Relaxed structures: TiIrSi2

One point defect at a time was put into TiIrSi2: Si vacancy (next to 4 Ir, 2 Si and 3 Ti); Ti vacancy; Ir vacancy. The perfect cell has 32 atoms. Its lattice was held, and the atoms relaxed.

TiIrSi2 (Pmc21), relaxed in r2SCAN (VASP):
{"group": "Pmc2_1", "cell": {"a": 3.835, "b": 4.639, "c": 6.36}, "sites": [["Ir", "2b", 0.5, 0.3543, 0.315], ["Si", "2a", 0, 0.4158, 0.0444], ["Si", "2b", 0.5, 0.1247, 0.9585], ["Ti", "2a", 0, 0.1059, 0.6821]]}

A neutral Si vacancy (next to 4 Ir, 2 Si and 3 Ti) in TiIrSi2 (Pmc21), 32-atom cell, relaxed in r2SCAN (VASP):
31
Lattice="0 4.6388 6.3598 0 -4.6388 6.3598 7.6693 -4.6388 0" pbc="T T T"
Ti 0 -0.495 1.187
Ir 5.699 -3.047 1.976
Si 5.726 -5.232 2.902
Si 1.944 -0.593 2.902
Si 0 -1.884 3.445
Si 3.862 -1.938 3.46
Ti 0 0.846 4.142
Ti 3.791 -4.164 4.31
Ti 3.879 0.475 4.31
Ir 5.835 -6.244 5.145
Ir 1.834 -1.605 5.145
Ir 5.691 -1.635 5.273
Si 5.784 -4.054 6.066
Si 1.936 -4.037 6.103
Si 1.886 0.585 6.066
Si 5.733 0.602 6.103
Si 0 1.986 6.516
Si 3.86 -2.712 6.635
Si 3.809 1.927 6.635
Si 0 -2.72 6.719
Ti 0 -0.46 7.52
Ti 3.941 -5.128 7.572
Ti 3.728 -0.489 7.572
Ir 1.97 -3.047 8.336
Ir 5.776 -3.01 8.371
Ir 1.893 1.629 8.371
Si 5.945 -5.41 9.351
Si 1.724 -0.771 9.351
Si 3.807 -1.938 9.82
Ti 0 0.461 10.755
Ir 1.978 -1.635 11.633

A neutral Si vacancy (next to 4 Ir, 2 Si and 3 Ti) in TiIrSi2 (Pmc21), 32-atom cell, relaxed in PBEsol (VASP):
31
Lattice="0 4.6418 6.2815 0 -4.6418 6.2815 7.6477 -4.6418 0" pbc="T T T"
Ti 0 -0.487 1.172
Ir 5.685 -3.024 1.951
Si 5.711 -5.214 2.865
Si 1.937 -0.572 2.865
Si 0 -1.886 3.402
Si 3.851 -1.939 3.417
Ti 0 0.846 4.094
Ti 3.773 -4.174 4.257
Ti 3.875 0.468 4.257
Ir 5.806 -6.273 5.091
Ir 1.842 -1.631 5.091
Ir 5.683 -1.659 5.21
Si 1.927 -4.066 6.026
Si 5.762 -4.071 5.984
Si 1.886 0.57 5.984
Si 5.72 0.576 6.026
Si 3.841 -2.708 6.549
Si 3.807 1.934 6.549
Si 0 1.976 6.462
Si 0 -2.723 6.639
Ti 0 -0.46 7.411
Ti 3.927 -5.122 7.474
Ti 3.721 -0.48 7.474
Ir 1.963 -3.024 8.233
Ir 5.762 -3.002 8.276
Ir 1.886 1.64 8.276
Si 5.936 -5.394 9.232
Si 1.712 -0.752 9.232
Si 3.796 -1.939 9.698
Ti 0 0.474 10.621
Ir 1.964 -1.659 11.491

A neutral Ti vacancy in TiIrSi2 (Pmc21), 32-atom cell, relaxed in r2SCAN (VASP):
31
Lattice="0 4.6388 6.3598 0 -4.6388 6.3598 7.6693 -4.6388 0" pbc="T T T"
Ti 0 -0.501 1.203
Ir 5.777 -2.987 2
Si 5.796 -5.169 2.979
Si 1.873 -0.531 2.979
Si 3.817 -1.926 3.438
Si 0 -1.833 3.542
Si 0 2.531 3.527
Ti 3.802 -4.148 4.322
Ti 3.868 0.491 4.322
Ir 5.717 -6.268 5.193
Ir 5.804 -1.657 5.162
Ir 1.953 -1.629 5.193
Si 5.812 -4.061 6.025
Si 1.858 0.578 6.025
Si 1.917 -4.066 6.101
Si 5.752 0.573 6.101
Si 0 -2.696 6.597
Si 3.891 -2.717 6.632
Si 0 1.911 6.562
Si 3.778 1.922 6.632
Ti 3.826 -5.117 7.542
Ti 0 -0.486 7.531
Ti 3.843 -0.478 7.542
Ir 1.892 -2.987 8.359
Ir 5.737 -2.995 8.378
Ir 1.932 1.643 8.378
Si 5.788 -5.237 9.267
Si 1.881 -0.598 9.267
Si 3.852 -1.926 9.798
Ti 0 0.511 10.699
Ir 1.865 -1.657 11.522

A neutral Ti vacancy in TiIrSi2 (Pmc21), 32-atom cell, relaxed in PBEsol (VASP):
31
Lattice="0 4.6418 6.2815 0 -4.6418 6.2815 7.6477 -4.6418 0" pbc="T T T"
Ti 0 -0.499 1.178
Ir 5.75 -2.966 1.973
Si 5.784 -5.143 2.946
Si 1.863 -0.501 2.946
Si 3.805 -1.924 3.395
Si 0 -1.843 3.489
Si 0 2.508 3.487
Ti 3.789 -4.155 4.269
Ti 3.859 0.486 4.269
Ir 5.702 -6.297 5.136
Ir 1.946 -1.656 5.136
Ir 5.78 -1.678 5.102
Si 5.8 -4.081 5.937
Si 1.847 0.561 5.937
Si 1.915 -4.091 6.024
Si 5.733 0.551 6.024
Si 0 -2.704 6.523
Si 0 1.908 6.495
Si 3.883 -2.716 6.552
Si 3.765 1.926 6.552
Ti 3.824 -5.11 7.448
Ti 0 -0.486 7.435
Ti 3.824 -0.468 7.448
Ir 1.898 -2.966 8.254
Ir 5.73 -2.972 8.278
Ir 1.917 1.669 8.278
Si 5.776 -5.219 9.151
Si 1.872 -0.578 9.151
Si 3.843 -1.924 9.676
Ti 0 0.499 10.573
Ir 1.867 -1.678 11.383

A neutral Ir vacancy in TiIrSi2 (Pmc21), 32-atom cell, relaxed in r2SCAN (VASP):
31
Lattice="0 4.6388 6.3598 0 -4.6388 6.3598 7.6693 -4.6388 0" pbc="T T T"
Ti 0.093 -0.547 1.177
Ir 5.893 -3.088 1.995
Si 1.917 0.414 2.638
Si 5.874 -5.343 2.94
Si 0.412 -1.841 3.473
Si 3.423 -1.841 3.473
Ti 3.851 -4.111 4.245
Ti 0.056 0.477 4.384
Ti 3.778 0.477 4.384
Ir 5.76 -6.342 5.177
Ir 5.744 -1.703 5.177
Ir 1.917 -1.712 5.443
Si 5.719 -4.13 6.073
Si 5.785 0.509 6.073
Si 1.917 0.582 6.134
Si 1.917 -4.086 6.167
Si 7.641 -7.366 6.598
Si 3.863 -2.727 6.598
Si 7.618 -2.753 6.661
Si 3.886 1.886 6.661
Ti 3.741 -5.186 7.537
Ti 7.595 -5.134 7.576
Ti 3.909 -0.495 7.576
Ir 5.611 -3.088 8.355
Ir 1.917 1.51 8.359
Si 1.917 -0.68 9.217
Si 5.63 -5.343 9.3
Si 7.64 -6.574 9.825
Si 3.864 -1.935 9.825
Ti 7.653 -4.111 10.605
Ir 1.917 -1.604 11.497

A neutral Ir vacancy in TiIrSi2 (Pmc21), 32-atom cell, relaxed in PBEsol (VASP):
31
Lattice="0 4.6418 6.2815 0 -4.6418 6.2815 7.6477 -4.6418 0" pbc="T T T"
Ti 0.073 -0.543 1.167
Ir 5.84 -3.062 1.989
Si 1.912 0.513 2.558
Si 5.843 -5.317 2.91
Si 0.404 -1.842 3.419
Si 3.419 -1.842 3.419
Ti 3.817 -4.124 4.211
Ti 0.059 0.467 4.326
Ti 3.765 0.467 4.326
Ir 5.746 -6.366 5.113
Ir 5.725 -1.724 5.113
Ir 1.912 -1.736 5.374
Si 5.699 -4.143 5.994
Si 1.912 0.548 6.049
Si 5.773 0.499 5.994
Si 1.912 -4.114 6.101
Si 7.629 -7.373 6.557
Si 7.603 -2.753 6.569
Si 3.842 -2.732 6.557
Si 3.869 1.889 6.569
Ti 3.75 -5.185 7.448
Ti 7.563 -5.128 7.475
Ti 3.909 -0.487 7.475
Ir 1.912 1.519 8.246
Ir 5.631 -3.062 8.27
Si 1.912 -0.682 9.081
Si 5.628 -5.317 9.192
Si 7.632 -6.591 9.692
Si 3.839 -1.949 9.692
Ti 0.007 0.517 10.492
Ir 1.912 -1.642 11.368
